Ge2SeS3 (P1)

This crystal was built from GeSe2 (Fdd2) by replacing 75% of the Se by S in an ordered pattern.

PBEsol: plane-wave DFT, gave the structure
HSE06: hybrid DFT, at the PBEsol geometry
MACE-MPA-0: machine-learned potential, relaxed for itself

Computing times, on virtual CPUs of a shared Intel Xeon (Granite Rapids) server
Method | k-points | One run
PBEsol | 4×4×4 | 4.2 min on 2 CPUs
r2SCAN | 4×4×4 | 5.4 min on 2 CPUs
HSE06 | 2×2×2 | 11 min on 2 CPUs
MACE-MPA-0 | n/a | under 1 s on 1 CPU
One run is the wall time to compute the 18-atom cell from scratch, at fixed geometry with those k-points, plus any analysis of its bands, orbitals and charges, which differs between methods.

The formation energy's elemental references include the S8 molecule.

Property | Method and value
Band gap (eV) | PBEsol gives 1.91, HSE06 gives 3.00
Formation energy (eV/atom) | PBEsol gives −0.315, MACE-MPA-0 gives −0.325
Volume per atom (Å³) | PBEsol gives 26.50, MACE-MPA-0 gives 29.46
Bulk modulus (GPa) | MACE-MPA-0 gives 11

In PBEsol the gap is nearly direct; the valence edge is mainly Se p and S p; the conduction edge is mainly S p and Ge s.

At 0 K, MACE-MPA-0 finds no imaginary vibration in a supercell of 36 atoms.

The crystal is triclinic (P1). Its primitive cell in extended XYZ format, in Å:
18
Lattice="-0.0581 11.3908 3.5097 5.917 -0.0048 3.442 5.9562 11.3863 -0.0691" pbc="T T T"
Ge 2.97 5.735 1.696
Ge 5.937 11.348 -0.06
Ge 4.476 8.836 1.798
Ge 7.373 13.921 1.732
Ge 4.373 3.165 3.523
Ge 7.447 19.635 3.508
S 3.597 7.392 0.326
S 6.417 9.663 5.602
S 4.8 5.258 2.887
S 7.024 17.603 2.696
S 4.047 10.889 1.046
S 1.823 0.433 1.183
S 3.663 8.642 3.873
S 8.155 14.187 3.812
S 5.2 14.298 2.09
Se 2.379 3.991 0.199
Se 5.266 13.08 5.443
Se 6.757 8.411 2.241

Ge has 3 S at 2.23 to 2.24 and 1 Se at 2.36 to 2.37 Å.